Relaxed structures: Ti2Pd

In Ti2Pd, one Ti atom in 18 was replaced by Ge, Sr or Ir. All runs used one cell of 27 atoms, in which the atoms and the lattice relaxed.

Ge substituting for Ti in Ti2Pd (I4/mmm), 1 in 18, relaxed in r2SCAN:
{"group": "I4mm", "cell": {"a": 9.225, "c": 10.043}, "sites": [["Ge", "2a", 0, 0, 0.6644], ["Pd", "2a", 0, 0, 0.0138], ["Pd", "8c", 0.1707, 0.1707, 0.4949], ["Pd", "8d", 0, 0.3324, 0.0031], ["Ti", "2a", 0, 0, 0.3437], ["Ti", "8c", 0.1631, 0.1631, 0.833], ["Ti", "8c", 0.166, 0.166, 0.1686], ["Ti", "8d", 0, 0.3304, 0.6602], ["Ti", "8d", 0, 0.3368, 0.3347]]}

Ge substituting for Ti in Ti2Pd (I4/mmm), 1 in 18, relaxed in PBEsol:
{"group": "I4mm", "cell": {"a": 9.197, "c": 9.86}, "sites": [["Ge", "2a", 0, 0, 0.6633], ["Pd", "2a", 0, 0, 0.0133], ["Pd", "8c", 0.1707, 0.1707, 0.4955], ["Pd", "8d", 0, 0.3319, 0.0026], ["Ti", "2a", 0, 0, 0.3433], ["Ti", "8c", 0.1631, 0.1631, 0.8327], ["Ti", "8c", 0.1663, 0.1663, 0.1687], ["Ti", "8d", 0, 0.3306, 0.6609], ["Ti", "8d", 0, 0.3366, 0.3346]]}

Sr substituting for Ti in Ti2Pd (I4/mmm), 1 in 18, relaxed in r2SCAN:
{"group": "I4mm", "cell": {"a": 9.43, "c": 10.03}, "sites": [["Pd", "2a", 0, 0, 0.0029], ["Pd", "8c", 0.1827, 0.1827, 0.4922], ["Pd", "8d", 0, 0.3299, 0.0022], ["Sr", "2a", 0, 0, 0.6413], ["Ti", "2a", 0, 0, 0.3335], ["Ti", "8c", 0.1658, 0.1658, 0.1678], ["Ti", "8c", 0.1682, 0.1682, 0.8375], ["Ti", "8d", 0, 0.3323, 0.3402], ["Ti", "8d", 0, 0.3422, 0.6658]]}

Sr substituting for Ti in Ti2Pd (I4/mmm), 1 in 18, relaxed in PBEsol:
{"group": "I4mm", "cell": {"a": 9.376, "c": 9.872}, "sites": [["Pd", "2a", 0, 0, 0.0023], ["Pd", "8c", 0.1822, 0.1822, 0.4936], ["Pd", "8d", 0, 0.3284, 0.0013], ["Sr", "2a", 0, 0, 0.645], ["Ti", "2a", 0, 0, 0.3361], ["Ti", "8c", 0.1651, 0.1651, 0.1683], ["Ti", "8c", 0.1687, 0.1687, 0.8364], ["Ti", "8d", 0, 0.333, 0.3398], ["Ti", "8d", 0, 0.3417, 0.6648]]}

Sr substituting for Ti in Ti2Pd (I4/mmm), 1 in 18, relaxed in HSE06:
{"group": "I4mm", "cell": {"a": 9.341, "c": 10.191}, "sites": [["Pd", "2a", 0, 0, 0.0051], ["Pd", "8c", 0.1824, 0.1824, 0.4903], ["Pd", "8d", 0, 0.3322, 0.0032], ["Sr", "2a", 0, 0, 0.6377], ["Ti", "2a", 0, 0, 0.3311], ["Ti", "8c", 0.1664, 0.1664, 0.1684], ["Ti", "8c", 0.1675, 0.1675, 0.8375], ["Ti", "8d", 0, 0.3316, 0.3391], ["Ti", "8d", 0, 0.3421, 0.6679]]}

Ir substituting for Ti in Ti2Pd (I4/mmm), 1 in 18, relaxed in r2SCAN:
{"group": "I4mm", "cell": {"a": 9.299, "c": 9.91}, "sites": [["Ir", "2a", 0, 0, 0.7112], ["Pd", "2a", 0, 0, 0.0053], ["Pd", "8c", 0.1615, 0.1615, 0.4979], ["Pd", "8d", 0, 0.3367, 0.9974], ["Ti", "2a", 0, 0, 0.3322], ["Ti", "8c", 0.1671, 0.1671, 0.16], ["Ti", "8c", 0.1696, 0.1696, 0.8373], ["Ti", "8d", 0, 0.3318, 0.3328], ["Ti", "8d", 0, 0.3334, 0.6624]]}

Ir substituting for Ti in Ti2Pd (I4/mmm), 1 in 18, relaxed in PBEsol:
{"group": "I4mm", "cell": {"a": 9.272, "c": 9.728}, "sites": [["Ir", "2a", 0, 0, 0.7095], ["Pd", "2a", 0, 0, 0.0042], ["Pd", "8c", 0.1608, 0.1608, 0.4984], ["Pd", "8d", 0, 0.3371, 0.9979], ["Ti", "2a", 0, 0, 0.3316], ["Ti", "8c", 0.1674, 0.1674, 0.16], ["Ti", "8c", 0.1695, 0.1695, 0.8366], ["Ti", "8d", 0, 0.3317, 0.3327], ["Ti", "8d", 0, 0.3333, 0.6631]]}

Ir substituting for Ti in Ti2Pd (I4/mmm), 1 in 18, relaxed in HISS:
{"group": "I4mm", "cell": {"a": 9.123, "c": 10.206}, "sites": [["Ir", "2a", 0, 0, 0.714], ["Pd", "2a", 0, 0, 0.0022], ["Pd", "8c", 0.161, 0.161, 0.4992], ["Pd", "8d", 0, 0.3366, 0.9955], ["Ti", "2a", 0, 0, 0.3287], ["Ti", "8c", 0.1667, 0.1667, 0.1594], ["Ti", "8c", 0.1715, 0.1715, 0.8388], ["Ti", "8d", 0, 0.331, 0.3317], ["Ti", "8d", 0, 0.3343, 0.6641]]}

Ir substituting for Ti in Ti2Pd (I4/mmm), 1 in 18, relaxed in HSE06:
{"group": "I4mm", "cell": {"a": 9.196, "c": 10.097}, "sites": [["Ir", "2a", 0, 0, 0.7135], ["Pd", "2a", 0, 0, 0.0036], ["Pd", "8c", 0.161, 0.161, 0.4987], ["Pd", "8d", 0, 0.3367, 0.9962], ["Ti", "2a", 0, 0, 0.3293], ["Ti", "8c", 0.1669, 0.1669, 0.1598], ["Ti", "8c", 0.1707, 0.1707, 0.8381], ["Ti", "8d", 0, 0.3312, 0.332], ["Ti", "8d", 0, 0.3343, 0.6636]]}
